KSnI2Br (P21/m)

KSnI2Br was derived from CsPbI2Br (P21/m) by replacing Cs by K, then relaxing it anew from a structure of space group P21/m, then replacing Pb by Sn.

Structure relaxed by PBEsol in the program VASP. Also run on that structure: the hybrid HSE06@PBE (GPAW).

Computing times, on virtual CPUs of a shared server
Method | k-points | One run
PBEsol (VASP) | 6×2×5 | not given
r2SCAN (VASP) | 6×2×5 | not given
HSE06@PBE (GPAW) | 3×1×3 | 89 s on 4 CPUs
One run is the wall time to compute the 10-atom cell from scratch, at fixed geometry with those k-points, plus any analysis of its bands, orbitals and charges, which differs between methods.

A machine-learned potential finds that this structure, once disturbed, distorts and gains at least 85 meV per atom. The relaxed crystal lies within 0.1 Å of the higher symmetry Pmma. In a test of crystals so near a higher symmetry, about one in twenty had stopped over 1 meV per atom short of its minimum. The HSE06@PBE k-mesh misses a band edge, which was reached by a step of 0.59 eV along the PBEsol bands. Spin-orbit coupling is left out of the properties listed below, though the crystal holds I. The formation energy's elemental references include the Br2 molecule and the I2 molecule. In PBEsol, the valence edge lies off the points of symmetry and was only roughly located, which at times puts the hole mass 10% or more off.

The crystal is monoclinic (P21/m). Its primitive cell in JSON:
{"lattice_angstrom": [[4.4277, 0.0, 0.1049], [0.0, 16.4647, 0.0], [-0.1017, 0.0, 5.6469]], "species": ["Br", "Br", "I", "I", "I", "I", "K", "K", "Sn", "Sn"], "fractional": [[0.5, 0.0, 0.5], [0.5, 0.5, 0.5], [0.0, 0.8624, 0.9999], [0.0, 0.3624, 0.0001], [0.0, 0.1376, 0.0001], [0.0, 0.6376, 0.9999], [0.4941, 0.75, 0.4341], [0.5059, 0.25, 0.5659], [0.5, 0.0, 0.0], [0.5, 0.5, 0.0]]}

Property | Method and value
Band gap (eV) | PBEsol gives 1.25, HSE06@PBE gives 1.88
Formation energy (eV/atom) | PBEsol gives −1.068
Volume per atom (Å³) | PBEsol gives 41.18
Harmonic-mean hole mass (m_e) | PBEsol gives 0.26

In PBEsol the gap is indirect; the valence edge is mainly I p, Sn s and Br p; the conduction edge is mainly Sn p.

At 0 K, local-orbital PBEsol in the program SIESTA finds it unstable against strain.